Monoclinic MgPbB4C4 from first principles

This crystal was derived from MgCdB4C4 (P2/m; itself made from MgB2C2 by substitution) by replacing Cd by Pb.

Method
The geometry is from PBE (VASP, 520 eV cutoff) under symmetry constraints. Values from the machine-learned potential SevenNet-0 follow a separate relaxation.

Computing times, on virtual CPUs of a shared server
Method | k-points | One run
PBE (VASP) | 7×11×4 | 2 min on 1 CPU
r2SCAN (VASP) | 7×11×4 | 3.1 min on 2 CPUs
SevenNet-0 | n/a | under 1 s on 1 CPU
One run is the wall time to compute the 10-atom cell from scratch, at fixed geometry with those k-points, plus any analysis of its bands, orbitals and charges, which differs between methods.

A machine-learned potential finds that this structure, once disturbed, distorts and gains at least 67 meV per atom. The density of states is a broadened average over interpolated bands, and can be 20% or more from the value at the Fermi level itself. The formation energy's elemental references include diamond-cubic C.

Properties
Property | PBE | SevenNet-0
Formation energy (eV/atom) | 0.072 | −0.021
Volume per atom (Å³) | 11.15 | 11.60
Bulk modulus (GPa) | n/a | 142
Density of states at E_F (states/eV per atom) | 0.11 | n/a

It has no band gap in PBE, and the states at the Fermi level are mainly C p and B p.

Stability
At 0 K, SevenNet-0 finds it unstable, with imaginary vibration in a supercell of 80 atoms (down to 59i cm⁻¹). In PBE it is unstable against its elements.

Structure
data_MgPbB4C4
_symmetry_space_group_name_H-M 'P2/m'
_symmetry_Int_Tables_number 10
_cell_length_a 4.682
_cell_length_b 2.81
_cell_length_c 8.488
_cell_angle_alpha 90
_cell_angle_beta 92.84
_cell_angle_gamma 90
loop_
_atom_site_label
_atom_site_fract_x
_atom_site_fract_y
_atom_site_fract_z
B1 0.1218 0.5 0.7742
B2 0.381 0 0.2027
C1 0.2125 0.5 0.1989
C2 0.7153 0 0.2254
Mg1 0 0 0
Pb1 0.5 0.5 0.5